Computed properties of LaScW2Fe2 (Pmna)

This crystal was built from ScWFe (Imma) by making a 2 + 2 superlattice of Sc and La (100) planes ({100} on the underlying tetragonal axes).

Method
Structure relaxed by PBEsol in the program VASP. Also run on that structure: v2-sregTM (VASP). Relaxed separately: the machine-learned potential SevenNet-0 and r2SCAN (VASP).

Computing times, on virtual CPUs of a shared Intel Xeon server
Method | k-points | One run
PBEsol (VASP) | 6×4×3 | not given
v2-sregTM (VASP) | 6×4×3 | not given
r2SCAN (VASP) | 6×4×3 | not given
SevenNet-0 | n/a | under 1 s on 1 CPU
PBEsol+DMFT (w2dynamics) | 6×6×4 | 26 min on 16 CPUs
One run is the wall time to compute the 24-atom cell from scratch, at fixed geometry with those k-points, plus any analysis of its bands, orbitals and charges, which differs between methods. DMFT's k-points and times are for primitive cells, which can have fewer atoms, and one run covers its bands and all the iterations of its loop.

v2-sregTM is a simplified and regularised form of Tao and Mo's meta-GGA. The density of states is a broadened average over interpolated bands, and can be 20% or more from the value at the Fermi level itself. The spins were started parallel, and another order may lie lower.

Structure
{"space_group": "Pmna (No. 53)", "abc_angstrom": [5.454, 10.578, 6.969], "angles": [90, 90, 90], "sites": [["La", "4h", 0, 0.3727, 0.6111], ["Sc", "4h", 0, 0.1195, 0.3823], ["Fe", "4g", 0.25, 0.3633, 0.25], ["Fe", "4g", 0.25, 0.1151, 0.75], ["W", "2d", 0, 0.5, 0], ["W", "2a", 0, 0, 0], ["W", "4h", 0, 0.2411, 0.0091]]}

Stability
At 0 K, SevenNet-0 finds it unstable, with imaginary vibration at the zone centre (down to 32i cm⁻¹). In PBEsol it is unstable against its elements.

Properties
Property | Method and value
Formation energy (eV/atom) | PBEsol gives 0.164, SevenNet-0 gives 0.012
Spin moment per atom (μB) | PBEsol gives 0.05, v2-sregTM gives 0.20, r2SCAN gives 0.61
Volume per atom (Å³) | PBEsol gives 16.75, SevenNet-0 gives 18.01
Bulk modulus (GPa) | SevenNet-0 gives 117
Density of states within 0.4 eV of E_F (states/eV per atom) | PBEsol gives 1.05, v2-sregTM gives 0.97, r2SCAN gives 1.04

It has no band gap in PBEsol, and the states at the Fermi level are mainly Fe d and W d. r2SCAN-L in the program VASP has no result, as it failed a test of convergence. Dynamical mean-field theory (PBEsol+DMFT in w2dynamics; U = 6.6 eV and J = 0.82 eV on Fe d; no 4f states) describes the paramagnet at 600 K. Such results depend on U and J. The paramagnet is a Fermi liquid. It has a mass enhancement of 1.5 and no large unscreened d moment.